Relaxed structures: Pt2CuAl

In Pt2CuAl, one Al atom in 8 was replaced by Ge, In or Pb. All runs used one cell of 32 atoms, in which the atoms and the lattice relaxed.

Ge substituting for Al in Pt2CuAl (P4/mmm), 1 in 8, relaxed in LDA (Quantum ESPRESSO):
{"group": "I4/mmm", "cell": {"a": 7.817, "c": 13.957}, "sites": [["Al", "2b", 0, 0, 0.5], ["Al", "4c", 0, 0.5, 0], ["Al", "4d", 0, 0.5, 0.25], ["Al", "4e", 0, 0, 0.251], ["Cu", "8f", 0.25, 0.25, 0.25], ["Cu", "8h", 0.2476, 0.2476, 0.5], ["Ge", "2a", 0, 0, 0], ["Pt", "16n", 0, 0.25, 0.375], ["Pt", "16n", 0, 0.2506, 0.1254]]}

In substituting for Al in Pt2CuAl (P4/mmm), 1 in 8, relaxed in LDA (Quantum ESPRESSO):
{"group": "I4/mmm", "cell": {"a": 7.851, "c": 13.983}, "sites": [["Al", "2b", 0, 0, 0.5], ["Al", "4c", 0, 0.5, 0], ["Al", "4d", 0, 0.5, 0.25], ["Al", "4e", 0, 0, 0.2506], ["Cu", "8f", 0.25, 0.25, 0.25], ["Cu", "8h", 0.2497, 0.2497, 0], ["In", "2a", 0, 0, 0], ["Pt", "16n", 0, 0.2485, 0.3759], ["Pt", "16n", 0, 0.2554, 0.1298]]}

Pb substituting for Al in Pt2CuAl (P4/mmm), 1 in 8, relaxed in LDA (Quantum ESPRESSO):
{"group": "I4/mmm", "cell": {"a": 7.852, "c": 14.113}, "sites": [["Al", "2b", 0, 0, 0.5], ["Al", "4c", 0, 0.5, 0], ["Al", "4d", 0, 0.5, 0.25], ["Al", "4e", 0, 0, 0.2515], ["Cu", "8f", 0.25, 0.25, 0.25], ["Cu", "8h", 0.2479, 0.2479, 0.5], ["Pb", "2a", 0, 0, 0], ["Pt", "16n", 0, 0.2481, 0.3761], ["Pt", "16n", 0, 0.2575, 0.1317]]}
